Crystal record: K2AuMnCl6 (P-3m1)

This crystal was built from Cs2CuMnCl6 (P3m1; itself made from CsCuCl3 by substitution) by replacing Cu by Au, then replacing Cs by K.

The geometry is from PBE (Quantum ESPRESSO, 45 Ry cutoff) under symmetry constraints. Values from the machine-learned potential MACE-MPA-0 follow a separate relaxation.

Computing times, on virtual CPUs of a shared server
Method | k-points | One run
PBE (Quantum ESPRESSO) | 6×6×6 | 2.4 min on 16 CPUs
MACE-MPA-0 | n/a | under 1 s on 1 CPU
One run is the wall time to compute the 10-atom cell from scratch, at fixed geometry with those k-points, plus any analysis of its bands, orbitals and charges, which differs between methods.

A machine-learned potential finds that this structure, once disturbed, distorts and gains at least 99 meV per atom. The density of states is a broadened average over interpolated bands, and can be 20% or more from the value at the Fermi level itself. PBE often misses the gap of magnetic compounds like this one. The formation energy's elemental references include antiferromagnetic fcc Mn. The spins were started parallel, and another order may lie lower.

data_K2AuMnCl6
_symmetry_space_group_name_H-M 'P-3m1'
_symmetry_Int_Tables_number 164
_cell_length_a 7.029
_cell_length_b 7.029
_cell_length_c 6.419
_cell_angle_alpha 90
_cell_angle_beta 90
_cell_angle_gamma 120
loop_
_atom_site_label
_atom_site_fract_x
_atom_site_fract_y
_atom_site_fract_z
Cl1 0.1651 0.3301 0.2209
Mn1 0 0 0
Au1 0 0 0.5
K1 0.6667 0.3333 0.2046

At 0 K, MACE-MPA-0 finds it unstable, with imaginary vibration at the zone centre (down to 88i cm⁻¹).

Formation energy (eV/atom): PBE gives −1.176, MACE-MPA-0 gives −1.282
Spin moment per atom (μB): PBE gives 0.40
Volume per atom (Å³): PBE gives 27.47, MACE-MPA-0 gives 27.93
Density of states at E_F (states/eV per atom): PBE gives 0.47

It has no band gap in PBE, and the states at the Fermi level are mainly Cl p, Au d and Mn d.